Computed properties of GaCu2 (I4/mmm)

GaCu2 was modelled from ScCu2 (I4/mmm) by replacing Sc by Ga.

How was it computed?
We optimised the atoms and lattice with plane-wave r2SCAN in VASP, keeping the symmetry. For comparison we relaxed it with PBEsol (VASP), the machine-learned potential PET-MAD-S 1.6 and PBE (Quantum ESPRESSO).

Computing times, on virtual CPUs of a shared server
Method | k-points | One run
r2SCAN (VASP) | 11×11×11 | not given
r2SCAN (GPAW) | 11×11×11 | 63 s on 4 CPUs
PBEsol (VASP) | 11×11×11 | not given
PBE (Quantum ESPRESSO) | 11×11×11 | not given
r2SCAN+rVV10 (VASP) | 11×11×11 | not given
PET-MAD-S 1.6 | n/a | under 1 s on 1 CPU
One run is the wall time to compute the 3-atom cell from scratch, at fixed geometry with those k-points, plus any analysis of its bands, orbitals and charges, which differs between methods.

A machine-learned potential finds that this structure, once disturbed, distorts and gains at least 20 meV per atom. The density of states is a broadened average over interpolated bands, and can be 20% or more from the value at the Fermi level itself. The Fermi velocity is from interpolated bands, which at times puts it 10 to 20% too low.

Where are the atoms?
The crystal is tetragonal, I4/mmm (No. 139), with a = 3.050 Å, c = 8.097 Å. Its sites are Ga 2a (0, 0, 0); Cu 4e (0, 0, 0.332).

What does the calculation predict?
Property | Method and value
Formation energy (eV/atom) | r2SCAN gives −0.069, PBEsol gives −0.091, PET-MAD-S 1.6 gives −0.073, PBE gives −0.064
Volume per atom (Å³) | r2SCAN gives 12.55, PBEsol gives 12.46, PET-MAD-S 1.6 gives 12.55, PBE gives 13.07
Density of states at E_F (states/eV per atom) | r2SCAN gives 0.24, PBEsol gives 0.25, PBE gives 0.27
Highest phonon at Γ (cm⁻¹) | PBEsol gives 199, PET-MAD-S 1.6 gives 204
Mean Fermi velocity (10⁵ m/s) | r2SCAN gives 11.2, PBEsol gives 10.7, PBE gives 10.5

It has no band gap in r2SCAN.

What is known of its stability?
At 0 K, PBEsol finds almost no stiffness against one strain.